Relaxed structures: YRuSb2

Films of YRuSb2 were cut with (100) or (101) faces. Each has the bulk's composition, and bare surfaces. Indices refer to the conventional cell of the ordered crystal (P4/nmm). The in-plane lattice was held at the bulk's, and all atoms relaxed.

YRuSb2 (P4/nmm), relaxed in PBEsol:
{"group": "P4/nmm", "origin": 2, "cell": {"a": 4.344, "c": 9.42}, "sites": [["Ru", "2a", 0.25, 0.75, 0], ["Sb", "2b", 0.25, 0.75, 0.5], ["Sb", "2c", 0.25, 0.25, 0.1541], ["Y", "2c", 0.25, 0.25, 0.7589]]}

YRuSb2 (P4/nmm), relaxed in r2SCAN+SOC:
{"group": "P4/nmm", "origin": 2, "cell": {"a": 4.383, "c": 9.597}, "sites": [["Ru", "2a", 0.25, 0.75, 0], ["Sb", "2b", 0.25, 0.75, 0.5], ["Sb", "2c", 0.25, 0.25, 0.1486], ["Y", "2c", 0.25, 0.25, 0.7564]]}

The (100) surface of YRuSb2 (P4/nmm), 13.0 Å film, relaxed in r2SCAN:
24
Lattice="4.3826 0 0 0 9.6033 0 0 0 23.8596" pbc="T T F"
Sb 0 1.015 6.101
Sb 2.191 4.756 6.48
Y 0 7.485 6.541
Ru 2.191 9.417 6.646
Y 2.191 2.127 8.386
Sb 0 4.803 8.444
Ru 0 9.574 8.676
Sb 2.191 8.114 8.816
Sb 0 1.459 10.815
Ru 2.191 0.051 10.883
Sb 2.191 4.752 10.91
Y 0 7.234 10.854
Sb 0 4.851 12.95
Y 2.191 2.37 13.005
Sb 2.191 8.144 13.045
Ru 0 9.553 12.977
Sb 0 1.489 15.043
Ru 2.191 0.029 15.183
Sb 2.191 4.801 15.416
Y 0 7.476 15.474
Ru 0 0.186 17.214
Y 2.191 2.119 17.318
Sb 0 4.847 17.38
Sb 2.191 8.589 17.759

The (100) surface of YRuSb2 (P4/nmm), 13.0 Å film, relaxed in PBEsol:
24
Lattice="4.3438 0 0 0 9.4199 0 0 0 23.8596" pbc="T T F"
Sb 0 1.105 6.225
Sb 2.172 4.737 6.506
Y 0 7.347 6.55
Ru 2.172 9.271 6.704
Y 2.172 2.151 8.471
Sb 0 4.721 8.53
Ru 0 9.392 8.715
Sb 2.172 7.902 8.83
Sb 0 1.485 10.827
Ru 2.172 0.043 10.888
Sb 2.172 4.669 10.86
Y 0 7.094 10.871
Y 2.172 2.326 12.988
Sb 0 4.751 13
Sb 2.172 7.935 13.032
Ru 0 9.377 12.971
Sb 0 1.518 15.03
Ru 2.172 0.028 15.144
Sb 2.172 4.699 15.329
Y 0 7.269 15.389
Ru 0 0.149 17.156
Y 2.172 2.073 17.31
Sb 0 4.683 17.353
Sb 2.172 8.315 17.635

The (101) surface of YRuSb2 (P4/nmm), 11.8 Å film, relaxed in r2SCAN:
24
Lattice="10.556 0 0 0 4.3826 0 0 0 24.0771" pbc="T T F"
Sb 8.751 0 6.351
Sb 4.135 0 6.95
Ru 9.669 2.191 7.305
Y 1.005 0 7.914
Y 6.873 2.191 8.055
Sb 3.578 2.191 8.788
Ru 8.698 0 9.106
Sb 9.995 2.191 9.815
Sb 6.461 0 10.406
Sb 2.388 0 11.114
Ru 7.728 2.191 11.071
Y 4.771 2.191 11.958
Y 9.862 0 12.119
Ru 6.905 0 13.006
Sb 1.689 2.191 12.963
Sb 8.172 2.191 13.671
Sb 4.639 0 14.262
Ru 5.935 2.191 14.971
Sb 0.5 0 15.289
Y 7.76 0 16.023
Y 3.072 2.191 16.163
Ru 4.965 0 16.772
Sb 10.498 2.191 17.127
Sb 5.882 2.191 17.726

The (101) surface of YRuSb2 (P4/nmm), 11.8 Å film, relaxed in PBEsol:
24
Lattice="10.3732 0 0 0 4.3438 0 0 0 24.0771" pbc="T T F"
Sb 8.581 0 6.421
Sb 4.192 0 7.051
Ru 9.531 2.172 7.355
Y 1.042 0 7.952
Y 6.735 2.172 8.093
Sb 3.478 2.172 8.882
Ru 8.581 0 9.144
Sb 9.902 2.172 9.859
Sb 6.322 0 10.405
Sb 2.391 0 11.083
Ru 7.612 2.172 11.076
Y 4.685 2.172 11.961
Y 9.695 0 12.116
Ru 6.768 0 13.001
Sb 1.616 2.172 12.995
Sb 8.058 2.172 13.672
Sb 4.478 0 14.218
Ru 5.799 2.172 14.933
Sb 0.528 0 15.195
Y 7.645 0 15.985
Y 2.965 2.172 16.125
Ru 4.849 0 16.722
Sb 10.188 2.172 17.026
Sb 5.799 2.172 17.656

The (101) surface of YRuSb2 (P4/nmm), 11.8 Å film, relaxed in r2SCAN+SOC:
24
Lattice="10.5504 0 0 0 4.3833 0 0 0 24.0771" pbc="T T F"
Sb 8.753 0 6.353
Sb 4.143 0 6.949
Ru 9.664 2.192 7.306
Y 1.013 0 7.921
Y 6.865 2.192 8.055
Sb 3.571 2.192 8.79
Ru 8.693 0 9.107
Sb 9.991 2.192 9.816
Sb 6.457 0 10.408
Sb 2.394 0 11.107
Ru 7.725 2.192 11.07
Y 4.762 2.192 11.956
Y 9.864 0 12.121
Ru 6.901 0 13.007
Sb 1.681 2.192 12.97
Sb 8.169 2.192 13.669
Sb 4.635 0 14.261
Ru 5.932 2.192 14.97
Sb 0.504 0 15.287
Y 7.76 0 16.022
Y 3.063 2.192 16.156
Ru 4.962 0 16.771
Sb 10.483 2.192 17.128
Sb 5.872 2.192 17.724
